Relaxed structures: Mg2Hg2ZnS5

In Mg2Hg2ZnS5, a fraction x of the Hg atoms was replaced by Cd. Every composition used one cell of 10 atoms with 2 of these sites, and the atoms and the lattice relaxed.

Mg2Hg2ZnS5 (Cm), relaxed in AM05+U (VASP):
{"group": "Cm", "cell": {"a": 13.263, "b": 4.014, "c": 9.846, "beta": 119.23}, "sites": [["Hg", "2a", 0.0087, 0, 0.0109], ["Hg", "2a", 0.3959, 0, 0.5873], ["Mg", "2a", 0.0937, 0.5, 0.3985], ["Mg", "2a", 0.2014, 0, 0.8071], ["S", "2a", 0.1079, 0.5, 0.656], ["S", "2a", 0.217, 0, 0.0669], ["S", "2a", 0.2867, 0.5, 0.4212], ["S", "2a", 0.3983, 0, 0.8466], ["S", "2a", 0.4903, 0.5, 0.2575], ["Zn", "2a", 0.3002, 0.5, 0.198]]}

Mg2Hg2ZnS5 (Cm), relaxed in PBE0+SOC (our DFT code):
{"group": "Cm", "cell": {"a": 13.33, "b": 4.034, "c": 9.883, "beta": 119.34}, "sites": [["Hg", "2a", 0.0066, 0, 0.0096], ["Hg", "2a", 0.3973, 0, 0.59], ["Mg", "2a", 0.0951, 0.5, 0.3997], ["Mg", "2a", 0.2007, 0, 0.8042], ["S", "2a", 0.1073, 0.5, 0.6552], ["S", "2a", 0.2128, 0, 0.0604], ["S", "2a", 0.2884, 0.5, 0.427], ["S", "2a", 0.3975, 0, 0.8473], ["S", "2a", 0.4942, 0.5, 0.259], ["Zn", "2a", 0.3, 0.5, 0.1975]]}

Mg2Hg2ZnS5 (Cm), relaxed in BLYP+D3(BJ) (SIESTA):
{"group": "Cm", "cell": {"a": 13.19, "b": 4.052, "c": 9.856, "beta": 119.8}, "sites": [["Hg", "2a", 0.0054, 0, 0.0157], ["Hg", "2a", 0.3954, 0, 0.5845], ["Mg", "2a", 0.0947, 0.5, 0.4017], ["Mg", "2a", 0.2013, 0, 0.8048], ["S", "2a", 0.1123, 0.5, 0.6586], ["S", "2a", 0.2149, 0, 0.0596], ["S", "2a", 0.2844, 0.5, 0.4191], ["S", "2a", 0.3988, 0, 0.8465], ["S", "2a", 0.4952, 0.5, 0.2675], ["Zn", "2a", 0.2974, 0.5, 0.192]]}

Mg2CdHgZnS5 (Cm), relaxed in AM05+U (VASP):
{"group": "Cm", "cell": {"a": 13.255, "b": 4.006, "c": 9.834, "beta": 119.32}, "sites": [["Cd", "2a", 0.0075, 0, 0.0098], ["Hg", "2a", 0.3962, 0, 0.5881], ["Mg", "2a", 0.0934, 0.5, 0.3987], ["Mg", "2a", 0.2026, 0, 0.808], ["S", "2a", 0.1082, 0.5, 0.6565], ["S", "2a", 0.2153, 0, 0.0662], ["S", "2a", 0.2866, 0.5, 0.4211], ["S", "2a", 0.3998, 0, 0.8488], ["S", "2a", 0.4902, 0.5, 0.2555], ["Zn", "2a", 0.3002, 0.5, 0.1974]]}

Mg2CdHgZnS5 (Cm), relaxed in PBE0+SOC (our DFT code):
{"group": "Cm", "cell": {"a": 13.336, "b": 4.03, "c": 9.882, "beta": 119.4}, "sites": [["Cd", "2a", 0.0058, 0, 0.0084], ["Hg", "2a", 0.3971, 0, 0.5902], ["Mg", "2a", 0.095, 0.5, 0.4005], ["Mg", "2a", 0.2015, 0, 0.8047], ["S", "2a", 0.1073, 0.5, 0.6557], ["S", "2a", 0.2121, 0, 0.06], ["S", "2a", 0.2882, 0.5, 0.4268], ["S", "2a", 0.3981, 0, 0.8483], ["S", "2a", 0.4946, 0.5, 0.2582], ["Zn", "2a", 0.3005, 0.5, 0.1973]]}

Mg2CdHgZnS5 (Cm), relaxed in HSE06 (our DFT code):
{"group": "Cm", "cell": {"a": 13.356, "b": 4.034, "c": 9.897, "beta": 119.39}, "sites": [["Cd", "2a", 0.4941, 0.5, 0.9911], ["Hg", "2a", 0.1028, 0.5, 0.4096], ["Mg", "2a", 0.2983, 0.5, 0.1953], ["Mg", "2a", 0.4052, 0, 0.5997], ["S", "2a", 0.0055, 0, 0.7416], ["S", "2a", 0.1017, 0.5, 0.151], ["S", "2a", 0.2125, 0, 0.5741], ["S", "2a", 0.288, 0.5, 0.9404], ["S", "2a", 0.3922, 0, 0.3442], ["Zn", "2a", 0.1997, 0, 0.8031]]}

Mg2CdHgZnS5 (Cm), relaxed in BLYP+D3(BJ) (SIESTA):
{"group": "Cm", "cell": {"a": 13.196, "b": 4.03, "c": 9.853, "beta": 119.49}, "sites": [["Cd", "2a", 0.0067, 0, 0.0127], ["Hg", "2a", 0.3951, 0, 0.5883], ["Mg", "2a", 0.0942, 0.5, 0.4016], ["Mg", "2a", 0.2011, 0, 0.8044], ["S", "2a", 0.1111, 0.5, 0.6577], ["S", "2a", 0.2135, 0, 0.0588], ["S", "2a", 0.285, 0.5, 0.4204], ["S", "2a", 0.3994, 0, 0.8508], ["S", "2a", 0.4953, 0.5, 0.2624], ["Zn", "2a", 0.2985, 0.5, 0.1928]]}

Mg2Cd2ZnS5 (Cm), relaxed in PBE0+SOC (our DFT code):
{"group": "Cm", "cell": {"a": 13.353, "b": 4.022, "c": 9.877, "beta": 119.41}, "sites": [["Cd", "2a", 0.0055, 0, 0.0084], ["Cd", "2a", 0.3975, 0, 0.5901], ["Mg", "2a", 0.0956, 0.5, 0.4003], ["Mg", "2a", 0.2022, 0, 0.8049], ["S", "2a", 0.1066, 0.5, 0.6552], ["S", "2a", 0.2117, 0, 0.0598], ["S", "2a", 0.2888, 0.5, 0.4282], ["S", "2a", 0.398, 0, 0.8471], ["S", "2a", 0.4941, 0.5, 0.2581], ["Zn", "2a", 0.3, 0.5, 0.1978]]}
